Relaxed structures: Ba2LuPO6

Biaxial strain was applied to Ba2LuPO6 in the (001) plane. Positive strain is tensile. The atoms and the rest of the lattice relaxed, so that the only stress is the imposed one.

Ba2LuPO6 (Fm-3m), relaxed in PBEsol+D3(BJ) (GPAW):
{"group": "Fm-3m", "cell": {"a": 7.896}, "sites": [["Ba", "8c", 0.25, 0.25, 0.25], ["Lu", "4a", 0, 0, 0], ["O", "24e", 0, 0, 0.278], ["P", "4b", 0, 0, 0.5]]}

Ba2LuPO6 (Fm-3m), relaxed in optPBE-vdW (VASP):
{"group": "Fm-3m", "cell": {"a": 8.036}, "sites": [["Ba", "8c", 0.25, 0.25, 0.25], ["Lu", "4a", 0, 0, 0], ["O", "24e", 0, 0, 0.2787], ["P", "4b", 0, 0, 0.5]]}

Ba2LuPO6 (Fm-3m), relaxed in r2SCAN+rVV10+SOC (our DFT code):
{"group": "Fm-3m", "cell": {"a": 7.934}, "sites": [["Ba", "8c", 0.25, 0.25, 0.25], ["Lu", "4a", 0, 0, 0], ["O", "24e", 0, 0, 0.2791], ["P", "4b", 0, 0, 0.5]]}

Ba2LuPO6 (Fm-3m), relaxed in HISS+SOC (our DFT code):
{"group": "Fm-3m", "cell": {"a": 7.915}, "sites": [["Ba", "8c", 0.25, 0.25, 0.25], ["Lu", "4a", 0, 0, 0], ["O", "24e", 0, 0, 0.2807], ["P", "4b", 0, 0, 0.5]]}

Ba2LuPO6 (Fm-3m), -0.8% biaxial strain in the (001) plane, relaxed in r2SCAN (our DFT code):
{"group": "I4/mmm", "cell": {"a": 5.584, "c": 8.012}, "sites": [["Ba", "4d", 0, 0.5, 0.25], ["Lu", "2a", 0, 0, 0], ["O", "4e", 0, 0, 0.2791], ["O", "8h", 0.2207, 0.2207, 0.5], ["P", "2b", 0, 0, 0.5]]}

Ba2LuPO6 (Fm-3m), -0.8% biaxial strain in the (001) plane, relaxed in PBEsol (our DFT code):
{"group": "I4/mmm", "cell": {"a": 5.556, "c": 7.968}, "sites": [["Ba", "4d", 0, 0.5, 0.25], ["Lu", "2a", 0, 0, 0], ["O", "4e", 0, 0, 0.2783], ["O", "8h", 0.2215, 0.2215, 0.5], ["P", "2b", 0, 0, 0.5]]}

Ba2LuPO6 (Fm-3m), -0.8% biaxial strain in the (001) plane, relaxed in PBEsol+D3(BJ) (GPAW):
{"group": "I4/mmm", "cell": {"a": 5.539, "c": 7.941}, "sites": [["Ba", "4d", 0, 0.5, 0.25], ["Lu", "2a", 0, 0, 0], ["O", "4e", 0, 0, 0.2778], ["O", "8h", 0.222, 0.222, 0.5], ["P", "2b", 0, 0, 0.5]]}

Ba2LuPO6 (Fm-3m), -0.8% biaxial strain in the (001) plane, relaxed in optPBE-vdW (VASP):
{"group": "I4/mmm", "cell": {"a": 5.637, "c": 8.087}, "sites": [["Ba", "4d", 0, 0.5, 0.25], ["Lu", "2a", 0, 0, 0], ["O", "4e", 0, 0, 0.2783], ["O", "8h", 0.2213, 0.2213, 0.5], ["P", "2b", 0, 0, 0.5]]}

Ba2LuPO6 (Fm-3m), -0.8% biaxial strain in the (001) plane, relaxed in r2SCAN+rVV10+SOC (our DFT code):
{"group": "I4/mmm", "cell": {"a": 5.566, "c": 7.983}, "sites": [["Ba", "4d", 0, 0.5, 0.25], ["Lu", "2a", 0, 0, 0], ["O", "4e", 0, 0, 0.2788], ["O", "8h", 0.221, 0.221, 0.5], ["P", "2b", 0, 0, 0.5]]}

Ba2LuPO6 (Fm-3m), -0.8% biaxial strain in the (001) plane, relaxed in HSE06 (our DFT code):
{"group": "I4/mmm", "cell": {"a": 5.573, "c": 7.994}, "sites": [["Ba", "4d", 0, 0.5, 0.25], ["Lu", "2a", 0, 0, 0], ["O", "4e", 0, 0, 0.28], ["O", "8h", 0.22, 0.22, 0.5], ["P", "2b", 0, 0, 0.5]]}

Ba2LuPO6 (Fm-3m), -0.8% biaxial strain in the (001) plane, relaxed in HISS+SOC (our DFT code):
{"group": "I4/mmm", "cell": {"a": 5.552, "c": 7.964}, "sites": [["Ba", "4d", 0, 0.5, 0.25], ["Lu", "2a", 0, 0, 0], ["O", "4e", 0, 0, 0.2806], ["O", "8h", 0.2195, 0.2195, 0.5], ["P", "2b", 0, 0, 0.5]]}

Ba2LuPO6 (Fm-3m), +0.8% biaxial strain in the (001) plane, relaxed in r2SCAN (our DFT code):
{"group": "I4/mmm", "cell": {"a": 5.675, "c": 7.914}, "sites": [["Ba", "4d", 0, 0.5, 0.25], ["Lu", "2a", 0, 0, 0], ["O", "4e", 0, 0, 0.2796], ["O", "8h", 0.2205, 0.2205, 0.5], ["P", "2b", 0, 0, 0.5]]}

Ba2LuPO6 (Fm-3m), +0.8% biaxial strain in the (001) plane, relaxed in PBEsol (our DFT code):
{"group": "I4/mmm", "cell": {"a": 5.645, "c": 7.875}, "sites": [["Ba", "4d", 0, 0.5, 0.25], ["Lu", "2a", 0, 0, 0], ["O", "4e", 0, 0, 0.2788], ["O", "8h", 0.2213, 0.2213, 0.5], ["P", "2b", 0, 0, 0.5]]}

Ba2LuPO6 (Fm-3m), +0.8% biaxial strain in the (001) plane, relaxed in PBEsol+D3(BJ) (GPAW):
{"group": "I4/mmm", "cell": {"a": 5.628, "c": 7.853}, "sites": [["Ba", "4d", 0, 0.5, 0.25], ["Lu", "2a", 0, 0, 0], ["O", "4e", 0, 0, 0.2782], ["O", "8h", 0.2218, 0.2218, 0.5], ["P", "2b", 0, 0, 0.5]]}

Ba2LuPO6 (Fm-3m), +0.8% biaxial strain in the (001) plane, relaxed in optPBE-vdW (VASP):
{"group": "I4/mmm", "cell": {"a": 5.728, "c": 7.989}, "sites": [["Ba", "4d", 0, 0.5, 0.25], ["Lu", "2a", 0, 0, 0], ["O", "4e", 0, 0, 0.2791], ["O", "8h", 0.2213, 0.2213, 0.5], ["P", "2b", 0, 0, 0.5]]}

Ba2LuPO6 (Fm-3m), +0.8% biaxial strain in the (001) plane, relaxed in r2SCAN+rVV10+SOC (our DFT code):
{"group": "I4/mmm", "cell": {"a": 5.655, "c": 7.888}, "sites": [["Ba", "4d", 0, 0.5, 0.25], ["Lu", "2a", 0, 0, 0], ["O", "4e", 0, 0, 0.2793], ["O", "8h", 0.2208, 0.2208, 0.5], ["P", "2b", 0, 0, 0.5]]}

Ba2LuPO6 (Fm-3m), +0.8% biaxial strain in the (001) plane, relaxed in HSE06 (our DFT code):
{"group": "I4/mmm", "cell": {"a": 5.663, "c": 7.899}, "sites": [["Ba", "4d", 0, 0.5, 0.25], ["Lu", "2a", 0, 0, 0], ["O", "4e", 0, 0, 0.2803], ["O", "8h", 0.2196, 0.2196, 0.5], ["P", "2b", 0, 0, 0.5]]}

Ba2LuPO6 (Fm-3m), +0.8% biaxial strain in the (001) plane, relaxed in HISS+SOC (our DFT code):
{"group": "I4/mmm", "cell": {"a": 5.642, "c": 7.869}, "sites": [["Ba", "4d", 0, 0.5, 0.25], ["Lu", "2a", 0, 0, 0], ["O", "4e", 0, 0, 0.2808], ["O", "8h", 0.219, 0.219, 0.5], ["P", "2b", 0, 0, 0.5]]}

Ba2LuPO6 (Fm-3m), +1.6% biaxial strain in the (001) plane, relaxed in r2SCAN (our DFT code):
{"group": "I4/mmm", "cell": {"a": 5.72, "c": 7.869}, "sites": [["Ba", "4d", 0, 0.5, 0.25], ["Lu", "2a", 0, 0, 0], ["O", "4e", 0, 0, 0.2798], ["O", "8h", 0.2204, 0.2204, 0.5], ["P", "2b", 0, 0, 0.5]]}

Ba2LuPO6 (Fm-3m), +1.6% biaxial strain in the (001) plane, relaxed in PBEsol (our DFT code):
{"group": "I4/mmm", "cell": {"a": 5.69, "c": 7.833}, "sites": [["Ba", "4d", 0, 0.5, 0.25], ["Lu", "2a", 0, 0, 0], ["O", "4e", 0, 0, 0.279], ["O", "8h", 0.2212, 0.2212, 0.5], ["P", "2b", 0, 0, 0.5]]}

Ba2LuPO6 (Fm-3m), +1.6% biaxial strain in the (001) plane, relaxed in PBEsol+D3(BJ) (GPAW):
{"group": "I4/mmm", "cell": {"a": 5.673, "c": 7.812}, "sites": [["Ba", "4d", 0, 0.5, 0.25], ["Lu", "2a", 0, 0, 0], ["O", "4e", 0, 0, 0.2784], ["O", "8h", 0.2217, 0.2217, 0.5], ["P", "2b", 0, 0, 0.5]]}

Ba2LuPO6 (Fm-3m), +1.6% biaxial strain in the (001) plane, relaxed in optPBE-vdW (VASP):
{"group": "I4/mmm", "cell": {"a": 5.774, "c": 7.944}, "sites": [["Ba", "4d", 0, 0.5, 0.25], ["Lu", "2a", 0, 0, 0], ["O", "4e", 0, 0, 0.2794], ["O", "8h", 0.2213, 0.2213, 0.5], ["P", "2b", 0, 0, 0.5]]}

Ba2LuPO6 (Fm-3m), +1.6% biaxial strain in the (001) plane, relaxed in r2SCAN+rVV10+SOC (our DFT code):
{"group": "I4/mmm", "cell": {"a": 5.7, "c": 7.844}, "sites": [["Ba", "4d", 0, 0.5, 0.25], ["Lu", "2a", 0, 0, 0], ["O", "4e", 0, 0, 0.2796], ["O", "8h", 0.2207, 0.2207, 0.5], ["P", "2b", 0, 0, 0.5]]}

Ba2LuPO6 (Fm-3m), +1.6% biaxial strain in the (001) plane, relaxed in HSE06 (our DFT code):
{"group": "I4/mmm", "cell": {"a": 5.708, "c": 7.855}, "sites": [["Ba", "4d", 0, 0.5, 0.25], ["Lu", "2a", 0, 0, 0], ["O", "4e", 0, 0, 0.2804], ["O", "8h", 0.2194, 0.2194, 0.5], ["P", "2b", 0, 0, 0.5]]}

Ba2LuPO6 (Fm-3m), +1.6% biaxial strain in the (001) plane, relaxed in HISS+SOC (our DFT code):
{"group": "I4/mmm", "cell": {"a": 5.686, "c": 7.825}, "sites": [["Ba", "4d", 0, 0.5, 0.25], ["Lu", "2a", 0, 0, 0], ["O", "4e", 0, 0, 0.2808], ["O", "8h", 0.2187, 0.2187, 0.5], ["P", "2b", 0, 0, 0.5]]}

Ba2LuPO6 (Fm-3m), +1.6% biaxial strain in the (001) plane, other dimensions held, relaxed in r2SCAN (our DFT code):
{"group": "I4/mmm", "cell": {"a": 5.72, "c": 7.961}, "sites": [["Ba", "4d", 0, 0.5, 0.25], ["Lu", "2a", 0, 0, 0], ["O", "4e", 0, 0, 0.28], ["O", "8h", 0.2202, 0.2202, 0.5], ["P", "2b", 0, 0, 0.5]]}

Ba2LuPO6 (Fm-3m), +1.6% biaxial strain in the (001) plane, other dimensions held, relaxed in PBEsol (our DFT code):
{"group": "I4/mmm", "cell": {"a": 5.69, "c": 7.92}, "sites": [["Ba", "4d", 0, 0.5, 0.25], ["Lu", "2a", 0, 0, 0], ["O", "4e", 0, 0, 0.2791], ["O", "8h", 0.221, 0.221, 0.5], ["P", "2b", 0, 0, 0.5]]}

Ba2LuPO6 (Fm-3m), +1.6% biaxial strain in the (001) plane, other dimensions held, relaxed in PBEsol+D3(BJ) (GPAW):
{"group": "I4/mmm", "cell": {"a": 5.673, "c": 7.896}, "sites": [["Ba", "4d", 0, 0.5, 0.25], ["Lu", "2a", 0, 0, 0], ["O", "4e", 0, 0, 0.2786], ["O", "8h", 0.2215, 0.2215, 0.5], ["P", "2b", 0, 0, 0.5]]}

Ba2LuPO6 (Fm-3m), +1.6% biaxial strain in the (001) plane, other dimensions held, relaxed in optPBE-vdW (VASP):
{"group": "I4/mmm", "cell": {"a": 5.774, "c": 8.036}, "sites": [["Ba", "4d", 0, 0.5, 0.25], ["Lu", "2a", 0, 0, 0], ["O", "4e", 0, 0, 0.2794], ["O", "8h", 0.2211, 0.2211, 0.5], ["P", "2b", 0, 0, 0.5]]}

Ba2LuPO6 (Fm-3m), +1.6% biaxial strain in the (001) plane, other dimensions held, relaxed in r2SCAN+rVV10+SOC (our DFT code):
{"group": "I4/mmm", "cell": {"a": 5.7, "c": 7.934}, "sites": [["Ba", "4d", 0, 0.5, 0.25], ["Lu", "2a", 0, 0, 0], ["O", "4e", 0, 0, 0.2797], ["O", "8h", 0.2205, 0.2205, 0.5], ["P", "2b", 0, 0, 0.5]]}

Ba2LuPO6 (Fm-3m), +1.6% biaxial strain in the (001) plane, other dimensions held, relaxed in HSE06 (our DFT code):
{"group": "I4/mmm", "cell": {"a": 5.708, "c": 7.945}, "sites": [["Ba", "4d", 0, 0.5, 0.25], ["Lu", "2a", 0, 0, 0], ["O", "4e", 0, 0, 0.2806], ["O", "8h", 0.2192, 0.2192, 0.5], ["P", "2b", 0, 0, 0.5]]}

Ba2LuPO6 (Fm-3m), +1.6% biaxial strain in the (001) plane, other dimensions held, relaxed in HISS+SOC (our DFT code):
{"group": "I4/mmm", "cell": {"a": 5.686, "c": 7.915}, "sites": [["Ba", "4d", 0, 0.5, 0.25], ["Lu", "2a", 0, 0, 0], ["O", "4e", 0, 0, 0.2811], ["O", "8h", 0.2186, 0.2186, 0.5], ["P", "2b", 0, 0, 0.5]]}
